Relaxed structures: Ca5Ga2N4

In Ca5Ga2N4, every N atom was replaced by P or As. Each began in the structure of Ca5Ga2N4, and the atoms and the lattice relaxed within its symmetry.

Ca5Ga2N4 (Cmce), relaxed in r2SCAN (VASP):
{"group": "Cmce", "cell": {"a": 4.85, "b": 11.135, "c": 14.292}, "sites": [["Ca", "4a", 0, 0, 0], ["Ca", "8f", 0, 0.1164, 0.6748], ["Ca", "8f", 0, 0.2296, 0.4189], ["Ga", "8f", 0, 0.0944, 0.1938], ["N", "8f", 0, 0.079, 0.8436], ["N", "8f", 0, 0.1937, 0.08]]}

Ca5Ga2N4 (Cmce), relaxed in PBEsol (VASP):
{"group": "Cmce", "cell": {"a": 4.818, "b": 11.046, "c": 14.152}, "sites": [["Ca", "4a", 0, 0, 0], ["Ca", "8f", 0, 0.1162, 0.6742], ["Ca", "8f", 0, 0.2291, 0.419], ["Ga", "8f", 0, 0.0946, 0.1941], ["N", "8f", 0, 0.0798, 0.8434], ["N", "8f", 0, 0.1942, 0.0795]]}

Ca5Ga2P4 (Cmce), relaxed in PBEsol (VASP):
{"group": "Cmce", "cell": {"a": 5.572, "b": 12.8, "c": 16.18}, "sites": [["Ca", "4a", 0, 0, 0], ["Ca", "8f", 0, 0.1127, 0.6735], ["Ca", "8f", 0, 0.2264, 0.4117], ["Ga", "8f", 0, 0.104, 0.2114], ["P", "8f", 0, 0.0762, 0.8416], ["P", "8f", 0, 0.1975, 0.0803]]}

Ca5Ga2As4 (Cmce), relaxed in PBEsol (VASP):
{"group": "Cmce", "cell": {"a": 5.706, "b": 13.142, "c": 16.617}, "sites": [["As", "8f", 0, 0.0758, 0.8415], ["As", "8f", 0, 0.1981, 0.0802], ["Ca", "4a", 0, 0, 0], ["Ca", "8f", 0, 0.1127, 0.6735], ["Ca", "8f", 0, 0.2264, 0.4113], ["Ga", "8f", 0, 0.1065, 0.2154]]}
